Relaxed structures: MgAgO2

In MgAgO2, a fraction x of the Ag atoms was replaced by Au. Every composition used one cell of 8 atoms with 2 of these sites, and the atoms and the lattice relaxed.

MgAgO2 (Cmmm), relaxed in r2SCAN (VASP):
{"group": "Cmmm", "cell": {"a": 5.553, "b": 11.33, "c": 2.993}, "sites": [["Ag", "2a", 0, 0, 0], ["Ag", "2b", 0, 0.5, 0], ["Mg", "4f", 0.25, 0.25, 0.5], ["O", "4i", 0, 0.1879, 0], ["O", "4j", 0, 0.3825, 0.5]]}

MgAgO2 (Cmmm), relaxed in PBEsol (VASP):
{"group": "Cmmm", "cell": {"a": 5.575, "b": 11.228, "c": 2.998}, "sites": [["Ag", "2a", 0, 0, 0], ["Ag", "2b", 0, 0.5, 0], ["Mg", "4f", 0.25, 0.25, 0.5], ["O", "4i", 0, 0.1871, 0], ["O", "4j", 0, 0.3826, 0.5]]}

MgAgO2 (Cmmm), relaxed in MS0 (VASP):
{"group": "Cmmm", "cell": {"a": 5.576, "b": 11.291, "c": 2.993}, "sites": [["Ag", "2a", 0, 0, 0], ["Ag", "2b", 0, 0.5, 0], ["Mg", "4f", 0.25, 0.25, 0.5], ["O", "4i", 0, 0.1874, 0], ["O", "4j", 0, 0.3827, 0.5]]}

Mg2AgAuO4 (Cmmm), relaxed in PBEsol (VASP) (doubtful: two programs disagree under PBEsol):
{"group": "Cmmm", "cell": {"a": 5.627, "b": 11.163, "c": 2.997}, "sites": [["Ag", "2b", 0, 0.5, 0], ["Au", "2a", 0, 0, 0], ["Mg", "4f", 0.25, 0.25, 0.5], ["O", "4i", 0, 0.1842, 0], ["O", "4j", 0, 0.3801, 0.5]]}

Mg2AgAuO4 (Cmmm), relaxed in MS0 (VASP):
{"group": "Cmmm", "cell": {"a": 5.628, "b": 11.19, "c": 2.994}, "sites": [["Ag", "2b", 0, 0.5, 0], ["Au", "2a", 0, 0, 0], ["Mg", "4f", 0.25, 0.25, 0.5], ["O", "4i", 0, 0.1838, 0], ["O", "4j", 0, 0.3798, 0.5]]}

MgAuO2 (Cmmm), relaxed in r2SCAN (VASP) (doubtful: two programs disagree under PBEsol):
{"group": "Cmmm", "cell": {"a": 5.635, "b": 11.216, "c": 3.031}, "sites": [["Au", "2a", 0, 0, 0], ["Au", "2b", 0, 0.5, 0], ["Mg", "4f", 0.25, 0.25, 0.5], ["O", "4i", 0, 0.1874, 0], ["O", "4j", 0, 0.3817, 0.5]]}

MgAuO2 (Cmmm), relaxed in PBEsol (VASP) (doubtful: two programs disagree under PBEsol):
{"group": "Cmmm", "cell": {"a": 5.64, "b": 11.141, "c": 3.034}, "sites": [["Au", "2a", 0, 0, 0], ["Au", "2b", 0, 0.5, 0], ["Mg", "4f", 0.25, 0.25, 0.5], ["O", "4i", 0, 0.187, 0], ["O", "4j", 0, 0.382, 0.5]]}

MgAuO2 (Cmmm), relaxed in MS0 (VASP):
{"group": "Cmmm", "cell": {"a": 5.632, "b": 11.157, "c": 3.03}, "sites": [["Au", "2a", 0, 0, 0], ["Au", "2b", 0, 0.5, 0], ["Mg", "4f", 0.25, 0.25, 0.5], ["O", "4i", 0, 0.1869, 0], ["O", "4j", 0, 0.382, 0.5]]}
